Computed properties of Mg2Cd3ZnTe6 (Cm)

The starting structure is that of MgCdTe2 (R3m), with 1/3 of the Mg replaced by Zn in one ordered arrangement.

The geometry is from r2SCAN (our DFT code, 500 eV cutoff) under symmetry constraints. Values from PBEsol (our DFT code) and the machine-learned potential MACE-MPA-0 follow a separate relaxation.

Computing times, on virtual CPUs of a shared AMD EPYC server
Method | k-points | One run
r2SCAN (our DFT code) | 6×6×2 | 89 s on 2 CPUs
r2SCAN (GPAW) | 6×6×2 | not given
PBEsol (our DFT code) | 6×6×2 | 1.7 min on 1 CPU
MGGAC (VASP) | 6×6×2 | not given
rSCAN (GPAW) | 6×6×2 | not given
HSE06 (VASP) | 3×3×1 | not given
MACE-MPA-0 | n/a | under 1 s on 1 CPU
One run is the wall time to compute the 12-atom cell from scratch, at fixed geometry with those k-points, plus any analysis of its bands, orbitals and charges, which differs between methods. Semilocal runs correct the energies, forces and stresses of HSE06 (VASP) for a coarse k-mesh, and a single run's time leaves them out.

The crystal is monoclinic (Cm). Its primitive cell in fractional coordinates:
a, b, c = 7.894, 7.894, 12.937 Å; α, β, γ = 114.07°, 114.07°, 33.55°
Mg 0.3328 0.3328 0.1615
Mg 0.0021 0.0021 0.5045
Zn 0.6683 0.6683 0.8337
Cd 0.0002 0.0002 0.9964
Cd 0.6651 0.6651 0.334
Cd 0.3318 0.3318 0.6709
Te 0.8275 0.8275 0.0323
Te 0.1681 0.1681 0.2068
Te 0.4958 0.4958 0.3754
Te 0.8339 0.8339 0.5431
Te 0.1656 0.1656 0.7193
Te 0.5089 0.5089 0.8721

Mg has 4 Te at 2.79 to 2.82 Å; Zn has 4 Te at 2.66 to 2.71 Å; Cd has 4 Te at 2.82 to 2.84 Å.

At 0 K, PBEsol finds no imaginary vibration at the zone centre.

Method | Formation energy (eV/atom) | Bulk modulus (GPa) | Shear modulus (GPa)
r2SCAN | −0.722 | n/a | n/a
PBEsol | −0.525 | 41 | 14
MACE-MPA-0 | −0.619 | 35 | 13